Relaxed structures: InGaPSb

In InGaPSb, every Sb atom was replaced by As or Bi. Each began in the structure of InGaPSb, and the atoms and the lattice relaxed within its symmetry.

InGaPAs (R3m), held on the lattice of InGaPSb, relaxed in PBE:
{"group": "R3m", "cell": {"a": 4.303, "c": 21.055}, "sites": [["As", "3a", 0, 0, 0.3705], ["Ga", "3a", 0, 0, 0.9969], ["In", "3a", 0, 0, 0.5028], ["P", "3a", 0, 0, 0.8798]]}
